Relaxed structures: Cu3In2AlO6

The outermost plane of O on both faces of a (100) film of Cu3In2AlO6 was replaced by S or Se. The film has 24 atoms in its cell. They relaxed, at the in-plane lattice that an earlier step gave it.

A (100) film of Cu3In2AlO6, about 14 Å thick (on the ordered crystal's own axes), relaxed in PBEsol (GPAW):
24
Lattice="3.1306 0 0 0 6.7306 0 0 0 26.6303" pbc="T T F"
O 0 5.602 6.553
In 0 3.962 7.618
Cu 0 0.285 7.665
O 0 1.966 8.525
O 1.565 4.069 9.055
Al 1.565 2.344 9.768
Cu 1.565 5.749 9.852
O 1.565 0.683 10.662
O 0 2.796 10.919
Cu 0 4.348 11.912
In 0 1.02 12.124
O 0 5.784 13.064
O 1.565 1.345 13.566
In 1.565 6.109 14.506
Cu 1.565 2.781 14.718
O 1.565 4.332 15.711
O 0 6.446 15.968
Cu 0 1.38 16.778
Al 0 4.785 16.862
O 0 3.06 17.575
O 1.565 5.163 18.106
Cu 1.565 0.114 18.965
In 1.565 3.167 19.012
O 1.565 1.527 20.078

A (100) film of Cu3In2AlO6, about 14 Å thick (on the ordered crystal's own axes), with S for the outermost O, relaxed in PBEsol (GPAW):
24
Lattice="3.1306 0 0 0 6.7306 0 0 0 26.4852" pbc="T T F"
S 0 5.67 5.908
Cu 0 0.34 7.487
In 0 3.849 7.451
O 0 1.917 8.511
O 1.565 4.064 8.903
Al 1.565 2.339 9.695
Cu 1.565 5.712 9.771
O 1.565 0.655 10.578
O 0 2.803 10.847
Cu 0 4.345 11.851
In 0 1.003 12.039
O 0 5.778 13.006
O 1.565 1.351 13.48
In 1.565 6.126 14.446
Cu 1.565 2.784 14.634
O 1.565 4.326 15.638
O 0 6.474 15.907
Cu 0 1.417 16.714
Al 0 4.79 16.79
O 0 3.065 17.583
O 1.565 5.212 17.975
Cu 1.565 0.059 18.998
In 1.565 3.279 19.035
S 1.565 1.459 20.577

A (100) film of Cu3In2AlO6, about 14 Å thick (on the ordered crystal's own axes), with Se for the outermost O, relaxed in PBEsol (GPAW):
24
Lattice="3.1306 0 0 0 6.7306 0 0 0 26.4852" pbc="T T F"
Se 0 5.723 5.718
In 0 3.772 7.392
Cu 0 0.374 7.465
O 0 1.891 8.556
O 1.565 4.061 8.858
Al 1.565 2.341 9.701
Cu 1.565 5.703 9.742
O 1.565 0.641 10.577
O 0 2.807 10.855
Cu 0 4.339 11.871
In 0 0.99 12.031
O 0 5.777 13.016
O 1.565 1.352 13.469
In 1.565 6.139 14.454
Cu 1.565 2.789 14.615
O 1.565 4.322 15.63
O 0 6.488 15.909
Cu 0 1.426 16.744
Al 0 4.787 16.784
O 0 3.068 17.627
O 1.565 5.238 17.93
Cu 1.565 0.024 19.021
In 1.565 3.357 19.093
Se 1.565 1.406 20.768
